Relaxed structures: PdCo3Ni4Ge4

In PdCo3Ni4Ge4, every Pd atom was replaced by Ru or Ir. Each began in the structure of PdCo3Ni4Ge4, and the atoms and the lattice relaxed within its symmetry.

PdCo3Ni4Ge4 (P3m1), unstable to distortion according to a learned potential, relaxed in PBEsol (VASP):
{"group": "P3m1", "cell": {"a": 3.991, "c": 10.311}, "sites": [["Co", "1a", 0, 0, 0.5055], ["Co", "1c", "2/3", "1/3", 0.1149], ["Co", "1c", "2/3", "1/3", 0.6397], ["Ge", "1b", "1/3", "2/3", 0.113], ["Ge", "1b", "1/3", "2/3", 0.6301], ["Ge", "1c", "2/3", "1/3", 0.412], ["Ge", "1c", "2/3", "1/3", 0.8799], ["Ni", "1a", 0, 0, 0.232], ["Ni", "1a", 0, 0, 0.7529], ["Ni", "1a", 0, 0, 0.9934], ["Ni", "1b", "1/3", "2/3", 0.8709], ["Pd", "1b", "1/3", "2/3", 0.3558]]}

IrCo3Ni4Ge4 (P3m1), spin-polarized, unstable to distortion according to a learned potential, relaxed in PBEsol (VASP):
{"group": "P3m1", "cell": {"a": 4.01, "c": 10.185}, "sites": [["Co", "1a", 0, 0, 0.5048], ["Co", "1c", "2/3", "1/3", 0.1232], ["Co", "1c", "2/3", "1/3", 0.6397], ["Ge", "1b", "1/3", "2/3", 0.1122], ["Ge", "1b", "1/3", "2/3", 0.6232], ["Ge", "1c", "2/3", "1/3", 0.4057], ["Ge", "1c", "2/3", "1/3", 0.8826], ["Ir", "1b", "1/3", "2/3", 0.358], ["Ni", "1a", 0, 0, 0.2363], ["Ni", "1a", 0, 0, 0.7513], ["Ni", "1a", 0, 0, 0.9946], ["Ni", "1b", "1/3", "2/3", 0.8683]]}
